Relaxed structures: MnPd2Sn

In MnPd2Sn, every Sn atom was replaced by Ga, Ge or Pb. Each began in the structure of MnPd2Sn, and the atoms and the lattice relaxed within its symmetry.

MnPd2Sn (Fm-3m), spin-polarized, relaxed in optB86b-vdW (VASP):
{"group": "Fm-3m", "cell": {"a": 6.363}, "sites": [["Mn", "4a", 0, 0, 0], ["Pd", "8c", 0.25, 0.25, 0.25], ["Sn", "4b", 0, 0, 0.5]]}

MnPd2Sn (Fm-3m), spin-polarized, relaxed in optPBE-vdW (VASP):
{"group": "Fm-3m", "cell": {"a": 6.443}, "sites": [["Mn", "4a", 0, 0, 0], ["Pd", "8c", 0.25, 0.25, 0.25], ["Sn", "4b", 0, 0, 0.5]]}

MnPd2Sn (Fm-3m), spin-polarized, relaxed in HSE06 (our DFT code):
{"group": "Fm-3m", "cell": {"a": 6.419}, "sites": [["Mn", "4a", 0, 0, 0], ["Pd", "8c", 0.25, 0.25, 0.25], ["Sn", "4b", 0, 0, 0.5]]}

MnPd2Sn (Fm-3m), spin-polarized, relaxed in LDA (SIESTA):
{"group": "Fm-3m", "cell": {"a": 6.274}, "sites": [["Mn", "4a", 0, 0, 0], ["Pd", "8c", 0.25, 0.25, 0.25], ["Sn", "4b", 0, 0, 0.5]]}

MnPd2Ga (Fm-3m), spin-polarized, unstable to distortion according to a learned potential, relaxed in optPBE-vdW (VASP):
{"group": "Fm-3m", "cell": {"a": 6.212}, "sites": [["Ga", "4b", 0, 0, 0.5], ["Mn", "4a", 0, 0, 0], ["Pd", "8c", 0.25, 0.25, 0.25]]}

MnPd2Ga (Fm-3m), spin-polarized, unstable to distortion according to a learned potential, relaxed in r2SCAN+rVV10 (our DFT code):
{"group": "Fm-3m", "cell": {"a": 6.134}, "sites": [["Ga", "4b", 0, 0, 0.5], ["Mn", "4a", 0, 0, 0], ["Pd", "8c", 0.25, 0.25, 0.25]]}

MnPd2Ga (Fm-3m), spin-polarized, unstable to distortion according to a learned potential, relaxed in HSE06 (our DFT code):
{"group": "Fm-3m", "cell": {"a": 6.206}, "sites": [["Ga", "4b", 0, 0, 0.5], ["Mn", "4a", 0, 0, 0], ["Pd", "8c", 0.25, 0.25, 0.25]]}

MnPd2Ge (Fm-3m), spin-polarized, unstable to distortion according to a learned potential, relaxed in r2SCAN (our DFT code):
{"group": "Fm-3m", "cell": {"a": 6.187}, "sites": [["Ge", "4b", 0, 0, 0.5], ["Mn", "4a", 0, 0, 0], ["Pd", "8c", 0.25, 0.25, 0.25]]}

MnPd2Ge (Fm-3m), spin-polarized, unstable to distortion according to a learned potential, relaxed in optB86b-vdW (VASP):
{"group": "Fm-3m", "cell": {"a": 6.177}, "sites": [["Ge", "4b", 0, 0, 0.5], ["Mn", "4a", 0, 0, 0], ["Pd", "8c", 0.25, 0.25, 0.25]]}

MnPd2Ge (Fm-3m), spin-polarized, unstable to distortion according to a learned potential, relaxed in optPBE-vdW (VASP):
{"group": "Fm-3m", "cell": {"a": 6.245}, "sites": [["Ge", "4b", 0, 0, 0.5], ["Mn", "4a", 0, 0, 0], ["Pd", "8c", 0.25, 0.25, 0.25]]}

MnPd2Ge (Fm-3m), spin-polarized, unstable to distortion according to a learned potential, relaxed in r2SCAN+rVV10 (our DFT code):
{"group": "Fm-3m", "cell": {"a": 6.16}, "sites": [["Ge", "4b", 0, 0, 0.5], ["Mn", "4a", 0, 0, 0], ["Pd", "8c", 0.25, 0.25, 0.25]]}

MnPd2Ge (Fm-3m), spin-polarized, unstable to distortion according to a learned potential, relaxed in HSE06 (our DFT code):
{"group": "Fm-3m", "cell": {"a": 6.216}, "sites": [["Ge", "4b", 0, 0, 0.5], ["Mn", "4a", 0, 0, 0], ["Pd", "8c", 0.25, 0.25, 0.25]]}

MnPd2Pb (Fm-3m), spin-polarized, relaxed in PBEsol (our DFT code):
{"group": "Fm-3m", "cell": {"a": 6.432}, "sites": [["Mn", "4a", 0, 0, 0], ["Pb", "4b", 0, 0, 0.5], ["Pd", "8c", 0.25, 0.25, 0.25]]}

MnPd2Pb (Fm-3m), spin-polarized, relaxed in optB86b-vdW (VASP):
{"group": "Fm-3m", "cell": {"a": 6.475}, "sites": [["Mn", "4a", 0, 0, 0], ["Pb", "4b", 0, 0, 0.5], ["Pd", "8c", 0.25, 0.25, 0.25]]}

MnPd2Pb (Fm-3m), spin-polarized, relaxed in optPBE-vdW (VASP):
{"group": "Fm-3m", "cell": {"a": 6.585}, "sites": [["Mn", "4a", 0, 0, 0], ["Pb", "4b", 0, 0, 0.5], ["Pd", "8c", 0.25, 0.25, 0.25]]}

MnPd2Pb (Fm-3m), spin-polarized, relaxed in r2SCAN+rVV10 (our DFT code):
{"group": "Fm-3m", "cell": {"a": 6.477}, "sites": [["Mn", "4a", 0, 0, 0], ["Pb", "4b", 0, 0, 0.5], ["Pd", "8c", 0.25, 0.25, 0.25]]}

MnPd2Pb (Fm-3m), spin-polarized, relaxed in HSE06 (our DFT code):
{"group": "Fm-3m", "cell": {"a": 6.538}, "sites": [["Mn", "4a", 0, 0, 0], ["Pb", "4b", 0, 0, 0.5], ["Pd", "8c", 0.25, 0.25, 0.25]]}

MnPd2Pb (Fm-3m), spin-polarized, relaxed in LDA (SIESTA):
{"group": "Fm-3m", "cell": {"a": 6.387}, "sites": [["Mn", "4a", 0, 0, 0], ["Pb", "4b", 0, 0, 0.5], ["Pd", "8c", 0.25, 0.25, 0.25]]}

MnPd2Pb (Fm-3m), held on the lattice of MnPd2Sn, spin-polarized, relaxed in r2SCAN (our DFT code):
{"group": "Fm-3m", "cell": {"a": 6.39}, "sites": [["Mn", "4a", 0, 0, 0], ["Pb", "4b", 0, 0, 0.5], ["Pd", "8c", 0.25, 0.25, 0.25]]}

MnPd2Pb (Fm-3m), held on the lattice of MnPd2Sn, spin-polarized, relaxed in PBEsol (our DFT code):
{"group": "Fm-3m", "cell": {"a": 6.321}, "sites": [["Mn", "4a", 0, 0, 0], ["Pb", "4b", 0, 0, 0.5], ["Pd", "8c", 0.25, 0.25, 0.25]]}

MnPd2Pb (Fm-3m), held on the lattice of MnPd2Sn, spin-polarized, relaxed in optB86b-vdW (VASP):
{"group": "Fm-3m", "cell": {"a": 6.363}, "sites": [["Mn", "4a", 0, 0, 0], ["Pb", "4b", 0, 0, 0.5], ["Pd", "8c", 0.25, 0.25, 0.25]]}

MnPd2Pb (Fm-3m), held on the lattice of MnPd2Sn, spin-polarized, relaxed in optPBE-vdW (VASP):
{"group": "Fm-3m", "cell": {"a": 6.443}, "sites": [["Mn", "4a", 0, 0, 0], ["Pb", "4b", 0, 0, 0.5], ["Pd", "8c", 0.25, 0.25, 0.25]]}

MnPd2Pb (Fm-3m), held on the lattice of MnPd2Sn, spin-polarized, relaxed in r2SCAN+rVV10 (our DFT code):
{"group": "Fm-3m", "cell": {"a": 6.362}, "sites": [["Mn", "4a", 0, 0, 0], ["Pb", "4b", 0, 0, 0.5], ["Pd", "8c", 0.25, 0.25, 0.25]]}

MnPd2Pb (Fm-3m), held on the lattice of MnPd2Sn, spin-polarized, relaxed in HSE06 (our DFT code):
{"group": "Fm-3m", "cell": {"a": 6.419}, "sites": [["Mn", "4a", 0, 0, 0], ["Pb", "4b", 0, 0, 0.5], ["Pd", "8c", 0.25, 0.25, 0.25]]}
